Relaxed structures: GeSi2N4

In GeSi2N4, one Si atom in 8 (site 4 of 4) was replaced by Al, In or Sn. All runs used one cell of 28 atoms, in which the atoms and the lattice relaxed.

Al substituting for Si (site 4 of 4) in GeSi2N4 (Pm), 1 in 8, spin-polarized, relaxed in PBE (VASP):
28
Lattice="0 5.9912 0 -7.8614 0 0.0185 3.9146 2.9956 6.8085" pbc="T T T"
N -2.441 5.991 0.14
N -2.463 2.996 0.196
Ge -2.472 1.503 1.192
Ge -2.472 4.488 1.192
Ge -5.617 1.494 1.579
Ge -5.617 4.498 1.579
N -6.546 2.996 2.042
N -6.542 5.991 2.089
N -1.018 1.501 2.348
N -1.018 4.49 2.348
N -3.928 1.478 2.354
N -3.928 4.514 2.354
Si -0.231 2.996 2.818
Si -0.255 5.991 2.821
Si -3.731 4.479 4.108
Si -3.731 7.503 4.108
N -0.101 5.991 4.531
N -2.843 2.996 4.552
N 0.026 2.996 4.556
N -2.941 5.991 4.609
N 2.534 4.42 4.727
N 2.534 7.562 4.727
Si 1.692 2.996 5.202
Al 1.653 5.991 5.176
Si -1.413 2.996 5.585
Si -1.473 5.991 5.586
N -1.457 4.489 6.529
N -1.457 7.494 6.529

In substituting for Si (site 4 of 4) in GeSi2N4 (Pm), 1 in 8, spin-polarized, relaxed in PBE (VASP):
28
Lattice="0 6.0681 0 -7.9898 0 0.0427 3.9573 3.034 6.8133" pbc="T T T"
N -2.529 6.068 0.176
N -2.674 3.034 0.331
Ge -2.554 1.509 1.249
Ge -2.554 4.559 1.249
Ge -5.702 1.508 1.609
Ge -5.702 4.56 1.609
N -6.638 3.034 2.051
N -6.642 6.068 2.154
N -1.005 1.533 2.285
N -1.005 4.535 2.285
N -4.01 1.461 2.399
N -4.01 4.607 2.399
Si -0.212 3.034 2.799
Si -0.292 6.068 2.752
Si -3.762 4.515 4.135
Si -3.762 7.621 4.135
N -2.813 3.034 4.518
N -0.318 6.068 4.459
N 0.061 3.034 4.557
N -3.057 6.068 4.668
N 2.673 4.349 4.757
N 2.673 7.787 4.757
In 1.646 6.068 5.106
Si 1.727 3.034 5.247
Si -1.402 3.034 5.587
Si -1.582 6.068 5.617
N -1.504 4.538 6.547
N -1.504 7.598 6.547

Sn substituting for Si (site 4 of 4) in GeSi2N4 (Pm), 1 in 8, relaxed in PBE (VASP):
28
Lattice="0 6.059 0 -7.9306 0 0.019 3.9487 3.0295 6.8312" pbc="T T T"
N -2.488 6.059 0.148
N -2.557 3.029 0.272
Ge -2.521 1.505 1.225
Ge -2.521 4.554 1.225
Ge -5.657 1.511 1.606
Ge -5.657 4.548 1.606
N -6.593 3.029 2.053
N -6.57 6.059 2.198
N -1.01 1.525 2.305
N -1.01 4.534 2.305
N -3.964 1.489 2.368
N -3.964 4.57 2.368
Si -0.224 3.029 2.814
Si -0.296 6.059 2.783
Si -3.7 4.508 4.087
Si -3.7 7.61 4.087
N -2.804 3.029 4.534
N -0.258 6.059 4.497
N 0.051 3.029 4.568
N -3.004 6.059 4.64
N 2.644 4.368 4.746
N 2.644 7.75 4.746
Sn 1.649 6.059 5.115
Si 1.695 3.029 5.237
Si -1.397 3.029 5.607
Si -1.552 6.059 5.636
N -1.492 4.533 6.563
N -1.492 7.585 6.563
